Relaxed structures: Sr2Cl2BrI

Films of Sr2Cl2BrI with (11-20) faces were cut to different thicknesses. Each has the bulk's composition, and bare surfaces. Indices refer to the conventional cell of the ordered crystal (R3m). The in-plane lattice was held at the bulk's, and all atoms relaxed.

Sr2Cl2BrI (R3m), relaxed in PBE (VASP):
{"group": "R3m", "cell": {"a": 4.827, "c": 31.805}, "sites": [["Br", "3a", 0, 0, 0.9949], ["Cl", "3a", 0, 0, 0.2526], ["Cl", "3a", 0, 0, 0.7397], ["I", "3a", 0, 0, 0.4962], ["Sr", "3a", 0, 0, 0.3766], ["Sr", "3a", 0, 0, 0.8899]]}

The (11-20) surface of Sr2Cl2BrI (R3m), 4.8 Å film, relaxed in PBE (VASP):
12
Lattice="10.9602 -0.0359 0 -2.0992 8.0923 0 0 0 15.4031" pbc="T T F"
Br -0.741 4.291 5.843
I 3.125 7.402 6.196
Cl 1.728 1.66 6.325
Cl 7.197 6.917 6.461
Sr 2.15 4.478 6.964
Sr 9.861 1.454 7.149
Sr 8.811 5.5 8.254
Sr 3.199 0.431 8.439
Cl 8.246 2.87 8.942
Cl 0.678 5.706 9.078
I 4.174 3.356 9.207
Br 0.309 0.245 9.56

The (11-20) surface of Sr2Cl2BrI (R3m), 7.2 Å film, relaxed in PBE (VASP):
18
Lattice="10.9602 -0.0359 0 -2.0992 8.0923 0 0 0 17.8062" pbc="T T F"
Br -0.863 3.771 6.282
Cl 2.542 2.025 6.381
I 3.55 7.755 6.39
Cl 7.329 6.278 6.575
Sr 2.062 4.739 6.669
Sr 8.897 0.904 6.767
Br 0.092 0.556 8.903
Sr 3.559 1.026 8.903
Cl 7.653 2.348 8.903
I 4.37 4.291 8.903
Sr 8.66 5.258 8.903
Cl 0.687 6.089 8.903
Sr 8.897 0.904 11.039
Sr 2.062 4.739 11.137
Cl 7.329 6.278 11.231
Cl 2.542 2.025 11.425
I 3.55 7.755 11.416
Br -0.863 3.771 11.524

The (11-20) surface of Sr2Cl2BrI (R3m), 9.6 Å film, relaxed in PBE (VASP):
24
Lattice="10.9602 -0.0359 0 -2.0992 8.0923 0 0 0 20.2092" pbc="T T F"
I 2.354 7.483 5.473
Br 9.845 4.238 6.422
Cl 7.215 7.26 6.434
I 5.116 3.794 6.792
Sr 1.938 4.75 6.981
Cl 1.766 1.906 7.443
Sr 9.889 1.499 7.759
Sr 4.456 0.938 8.308
Sr 7.595 5.27 8.339
Cl 7.272 1.244 9.221
Cl 2.345 6.248 9.397
Br 8.767 7.7 10.03
Br 9.816 3.654 10.18
Cl 3.394 2.202 10.812
Cl 6.223 5.29 10.989
Sr 8.644 1.224 11.87
Sr 3.406 4.984 11.901
Sr 8.839 5.546 12.45
Cl 0.717 5.953 12.766
Sr 2.987 0.704 13.228
I 4.066 7.84 13.418
Br 10.894 0.192 13.787
Cl 8.265 3.214 13.776
I 3.404 3.436 14.737
